Crystal record: MgZr2In (Fm-3m)

This crystal was built from MgSc2In (Fm-3m) by replacing Sc by Zr.

The geometry is from r2SCAN (VASP, 450 eV cutoff) under symmetry constraints. Single-point runs followed with the hybrid HSE06 (VASP). Values from PBEsol (VASP) and the machine-learned potential PET-OMAD-S follow a separate relaxation.

Computing times, on virtual CPUs of a shared Intel Xeon server
Method | k-points | One run
r2SCAN (VASP) | 9×9×9 | not given
PBEsol (VASP) | 9×9×9 | not given
SCAN (GPAW) | 9×9×9 | 3.6 min on 2 CPUs
r2SCAN-L (VASP) | 9×9×9 | not given
HSE06 (VASP) | 8×8×8 | not given
PET-OMAD-S | n/a | under 1 s on 1 CPU
One run is the wall time to compute the 4-atom cell from scratch, at fixed geometry with those k-points, plus any analysis of its bands, orbitals and charges, which differs between methods. HSE06 (VASP) takes its exact exchange from every second k-point along each axis.

A machine-learned potential finds that this structure, once disturbed, distorts and gains at least 80 meV per atom. The Fermi velocity is from interpolated bands, which at times puts it 10 to 20% too low. HSE06 tends to make a metal's bands too wide and its moments too large, so a GGA is often nearer to measurement. The density of states is a broadened average over interpolated bands, and can be 20% or more from the value at the Fermi level itself.

The crystal is cubic (Fm-3m). Its primitive cell in extended XYZ format, in Å:
4
Lattice="0 3.5208 3.5208 3.5208 0 3.5208 3.5208 3.5208 0" pbc="T T T"
Mg 0 0 0
Zr 1.76 1.76 1.76
Zr 5.281 5.281 5.281
In 3.521 3.521 3.521

At 0 K, PBEsol finds it unstable against strain.

Property | r2SCAN | HSE06 | PBEsol | PET-OMAD-S
Formation energy (eV/atom) | −0.164 | n/a | −0.115 | −0.127
Volume per atom (Å³) | 21.82 | n/a | 21.23 | 21.14
Density of states at E_F (states/eV per atom) | 0.80 | 0.60 | 0.97 | n/a
Highest phonon at Γ (cm⁻¹) | n/a | n/a | 250 | 256
Mean Fermi velocity (10⁵ m/s) | 3.0 | 3.8 | 2.6 | n/a

It has no band gap in r2SCAN, and the states at the Fermi level are mainly Zr d. It has none in HSE06 either.